RbNaCdSe2 (Cccm)

This crystal was built from RbNaCdTe2 (I-4m2) by rearranging the Na and Cd atoms into a pattern of space group Cccm, then replacing Te by Se.

PBEsol: plane-wave DFT (VASP), gave the structure
HSE06: hybrid DFT (VASP), at the PBEsol geometry
SevenNet-0: machine-learned potential, relaxed for itself
r2SCAN: meta-GGA DFT (GPAW), relaxed for itself

Computing times, on virtual CPUs of a shared Intel Xeon server
Method | k-points | One run
PBEsol (VASP) | 4×4×4 | not given
r2SCAN (GPAW) | 4×4×4 | 4.8 min on 8 CPUs
mTASK (VASP) | 4×4×4 | not given
HSE06 (VASP) | 3×3×2 | not given
RS-DDH (VASP) | 3×3×2 | not given
SevenNet-0 | n/a | under 1 s on 1 CPU
One run is the wall time to compute the 10-atom cell from scratch, at fixed geometry with those k-points, plus any analysis of its bands, orbitals and charges, which differs between methods. One run of RS-DDH (VASP) leaves out the run for its permittivity.

The crystal is orthorhombic (Cccm). Its primitive cell in POSCAR format:
RbNaCdSe2
1.0
2.282 2.282 -7.0988
2.2822 2.2822 7.0989
4.5212 -4.5212 0
Na Cd Rb Se
2 2 2 4
Direct
0 0.5 0.25
0 0.5 0.75
0.5 0 0.75
0.5 0 0.25
0 0 0
0.5 0.5 0.5
0.6128 0.3383 0
0.1617 0.8872 0.5
0.8383 0.1128 0.5
0.3872 0.6617 0

Property | Method and value
Band gap (eV) | PBEsol gives 1.34, HSE06 gives 2.34, r2SCAN gives 1.96
Formation energy (eV/atom) | PBEsol gives −0.924, SevenNet-0 gives −0.969
Volume per atom (Å³) | PBEsol gives 29.30, SevenNet-0 gives 31.72, r2SCAN gives 30.31
Bulk modulus (GPa) | PBEsol gives 18, SevenNet-0 gives 14, r2SCAN gives 19
Harmonic-mean electron mass (m_e) | PBEsol gives 0.190
Harmonic-mean hole mass (m_e) | PBEsol gives 0.49
Shear modulus (GPa) | PBEsol gives 7, SevenNet-0 gives 5, r2SCAN gives 7

In PBEsol the gap is direct in this ordered cell; the valence edge is mainly Se p; the conduction edge is mainly Se s, Cd s and Se p. mTASK in the program VASP disagrees on the band gap, giving 3.68 eV.

At 0 K, PBEsol finds no imaginary vibration at the zone centre.